Crystal record: AgCu2GaSe4 (I-42m)

This crystal was built from AgZn2GaSe4 (I-42m) by replacing Zn by Cu.

VASP relaxed the cell in r2SCAN, with PBE PAW potentials (Cu, Ga_d, Se, Ag), a 500 eV cutoff, Gaussian smearing of 0.1 eV. A copy was also relaxed with PBEsol (VASP) and the machine-learned potential PET-OMat-S.

Computing times, on virtual CPUs of a shared Intel Xeon server
Method | k-points | One run
r2SCAN (VASP) | 10×10×10 | not given
r2SCAN (GPAW) | 10×10×10 | 5.3 min on 8 CPUs
PBEsol (VASP) | 10×10×10 | not given
r2SCAN+D3(BJ) (VASP) | 10×10×10 | not given
mTASK (VASP) | 10×10×10 | not given
HSE06 (VASP) | 5×5×5 | not given
PET-OMat-S | n/a | under 1 s on 1 CPU
PBEsol+DMFT (w2dynamics) | 6×6×6 | not given
One run is the wall time to compute the 8-atom cell from scratch, at fixed geometry with those k-points, plus any analysis of its bands, orbitals and charges, which differs between methods. DMFT's k-points and times are for primitive cells, which can have fewer atoms, and one run covers its bands and all the iterations of its loop.

The density of states is a broadened average over interpolated bands, and can be 20% or more from the value at the Fermi level itself.

data_AgCu2GaSe4
_symmetry_space_group_name_H-M 'I-42m'
_symmetry_Int_Tables_number 121
_cell_length_a 5.714
_cell_length_b 5.714
_cell_length_c 10.955
_cell_angle_alpha 90
_cell_angle_beta 90
_cell_angle_gamma 90
loop_
_atom_site_label
_atom_site_fract_x
_atom_site_fract_y
_atom_site_fract_z
Cu1 0 0.5 0.25
Ga1 0 0 0.5
Se1 0.2625 0.2625 0.1343
Ag1 0 0 0

Formation energy (eV/atom): r2SCAN gives −0.347, PBEsol gives −0.250, PET-OMat-S gives −0.276
Volume per atom (Å³): r2SCAN gives 22.35, PBEsol gives 21.87, PET-OMat-S gives 23.01
Bulk modulus (GPa): PET-OMat-S gives 59
Density of states at E_F (states/eV per atom): r2SCAN gives 0.67, PBEsol gives 0.63

It has no band gap in r2SCAN, and the states at the Fermi level are mainly Se p and Cu d. Dynamical mean-field theory (PBEsol+DMFT in w2dynamics; U = 9.4 eV and J = 0.98 eV on Cu d; a static U of 3 eV on Se p) describes the paramagnet at 600 K. Such results depend on U and J, and some true Mott insulators stay metals. The paramagnet is a Fermi liquid. It has a mass enhancement of 1.0 and no large unscreened d moment.

At 0 K, PET-OMat-S finds no imaginary vibration in a supercell of 64 atoms.